Ca3Ag2Ge (P4/mmm)

This crystal was modelled from Ca3Ag2Ga (P4/mmm) by replacing Ga by Ge.

We optimised the atoms and lattice with plane-wave r2SCAN in our DFT code, keeping the symmetry. For comparison we relaxed it with the hybrid HSE06 (our DFT code).

Computing times, on virtual CPUs of a shared AMD EPYC server
Method | k-points | One run
r2SCAN (our DFT code) | 10×10×3 | 39 s on 1 CPU
r2SCAN+SOC (our DFT code) | 10×10×3 | 42 s on 2 CPUs
rMS-RPBEl (VASP) | 10×10×3 | not given
HSE06 (our DFT code) | 8×8×3 | 35 s on 4 CPUs
One run is the wall time to compute the 6-atom cell from scratch, at fixed geometry with those k-points, plus any analysis of its bands, orbitals and charges, which differs between methods.

The plasma energy is the unscreened one, from the bands' slopes on the Fermi surface, which was sampled on a fine grid of its own, and not on the k-mesh. It is not the plasmon's energy, which is shifted by transitions between bands. Among metals that have been measured, Drude fits to optical data mostly come within 10% of such values for simple and noble metals. They are up to about 40% lower for transition metals and their compounds, and lower still for strongly correlated ones. The mean over directions is a root mean square, and can be far from the value in any one direction: here the values in the basal plane and along c differ by a factor of up to 1.6. The product ρλ of resistivity and mean free path follows from the Fermi surface alone, which was sampled on a fine grid of its own, and not on the k-mesh. It assumes one mean free path λ for all electrons, and gives neither ρ nor λ by itself. The smaller it is, the less resistivity a thin film's or wire's surfaces add. As a guide to real films it is rough: among metals that have been measured, fits to resistivity against thickness match it for some, and are larger for most, at times tenfold. The mean over directions is a harmonic one, and can be far from the value in any one direction: here the values in the basal plane and along c differ by a factor of up to 3.0. HSE06 tends to make a metal's bands too wide and its moments too large, so a GGA is often nearer to measurement.

The crystal is tetragonal (P4/mmm). Its primitive cell in extended XYZ format, in Å:
6
Lattice="3.629 0 0 0 3.629 0 0 0 11.1403" pbc="T T T"
Ca 0 0 0
Ca 0 0 3.8
Ca 0 0 7.34
Ge 1.815 1.815 5.57
Ag 1.815 1.815 1.88
Ag 1.815 1.815 9.26

Property | Method and value
Formation energy (eV/atom) | r2SCAN gives −0.407, HSE06 gives −0.355
Volume per atom (Å³) | r2SCAN gives 24.45, HSE06 gives 25.27
Drude plasma energy (mean over directions), in eV | r2SCAN gives 5.56
Resistivity times mean free path, ρλ (mean over directions), in 10⁻¹⁶ Ω m² | r2SCAN gives 13.0

It has no band gap in r2SCAN. It has none in HSE06 either. LDA in the program VASP disagrees on the volume per atom, giving 22.47 Å³.

At 0 K, PBEsol in our DFT code finds no imaginary vibration in a supercell of 192 atoms.